Relaxed structures: GaAlB2N4

Biaxial strain was applied to GaAlB2N4 in the (0001) plane. Positive strain is tensile. Indices refer to the conventional cell of the ordered crystal (P3m1). The atoms and the rest of the lattice relaxed, so that the only stress is the imposed one.

GaAlB2N4 (P3m1), -0.75% biaxial strain in the (0001) plane, relaxed in PBEsol (VASP):
{"group": "P3m1", "cell": {"a": 2.834, "c": 18.991}, "sites": [["Al", "1a", 0, 0, 0.2746], ["Al", "1a", 0, 0, 0.9929], ["B", "1a", 0, 0, 0.5112], ["B", "1a", 0, 0, 0.73], ["B", "1b", "1/3", "2/3", 0.4017], ["B", "1b", "1/3", "2/3", 0.6207], ["Ga", "1b", "1/3", "2/3", 0.1351], ["Ga", "1b", "1/3", "2/3", 0.8537], ["N", "1a", 0, 0, 0.0901], ["N", "1a", 0, 0, 0.3741], ["N", "1a", 0, 0, 0.5925], ["N", "1a", 0, 0, 0.8096], ["N", "1b", "1/3", "2/3", 0.2352], ["N", "1b", "1/3", "2/3", 0.4832], ["N", "1b", "1/3", "2/3", 0.7019], ["N", "1b", "1/3", "2/3", 0.9536]]}

GaAlB2N4 (P3m1), +0.75% biaxial strain in the (0001) plane, relaxed in PBEsol (VASP):
{"group": "P3m1", "cell": {"a": 2.877, "c": 18.91}, "sites": [["Al", "1a", 0, 0, 0.2737], ["Al", "1a", 0, 0, 0.9926], ["B", "1a", 0, 0, 0.5111], ["B", "1a", 0, 0, 0.7305], ["B", "1b", "1/3", "2/3", 0.4013], ["B", "1b", "1/3", "2/3", 0.6208], ["Ga", "1b", "1/3", "2/3", 0.1344], ["Ga", "1b", "1/3", "2/3", 0.8536], ["N", "1a", 0, 0, 0.0905], ["N", "1a", 0, 0, 0.3737], ["N", "1a", 0, 0, 0.5927], ["N", "1a", 0, 0, 0.8105], ["N", "1b", "1/3", "2/3", 0.2352], ["N", "1b", "1/3", "2/3", 0.483], ["N", "1b", "1/3", "2/3", 0.7024], ["N", "1b", "1/3", "2/3", 0.9542]]}

GaAlB2N4 (P3m1), +1.5% biaxial strain in the (0001) plane, relaxed in PBEsol (VASP):
{"group": "P3m1", "cell": {"a": 2.898, "c": 18.87}, "sites": [["Al", "1a", 0, 0, 0.2732], ["Al", "1a", 0, 0, 0.9924], ["B", "1a", 0, 0, 0.511], ["B", "1a", 0, 0, 0.7308], ["B", "1b", "1/3", "2/3", 0.4012], ["B", "1b", "1/3", "2/3", 0.6209], ["Ga", "1b", "1/3", "2/3", 0.134], ["Ga", "1b", "1/3", "2/3", 0.8535], ["N", "1a", 0, 0, 0.0907], ["N", "1a", 0, 0, 0.3735], ["N", "1a", 0, 0, 0.5928], ["N", "1a", 0, 0, 0.8109], ["N", "1b", "1/3", "2/3", 0.2352], ["N", "1b", "1/3", "2/3", 0.483], ["N", "1b", "1/3", "2/3", 0.7026], ["N", "1b", "1/3", "2/3", 0.9545]]}

GaAlB2N4 (P3m1), +1.5% biaxial strain in the (0001) plane, other dimensions held, relaxed in PBEsol (VASP):
{"group": "P3m1", "cell": {"a": 2.898, "c": 18.95}, "sites": [["Al", "1a", 0, 0, 0.2734], ["Al", "1a", 0, 0, 0.9924], ["B", "1a", 0, 0, 0.5111], ["B", "1a", 0, 0, 0.7308], ["B", "1b", "1/3", "2/3", 0.4013], ["B", "1b", "1/3", "2/3", 0.621], ["Ga", "1b", "1/3", "2/3", 0.1341], ["Ga", "1b", "1/3", "2/3", 0.8534], ["N", "1a", 0, 0, 0.0906], ["N", "1a", 0, 0, 0.3735], ["N", "1a", 0, 0, 0.5927], ["N", "1a", 0, 0, 0.8107], ["N", "1b", "1/3", "2/3", 0.2351], ["N", "1b", "1/3", "2/3", 0.483], ["N", "1b", "1/3", "2/3", 0.7025], ["N", "1b", "1/3", "2/3", 0.9543]]}
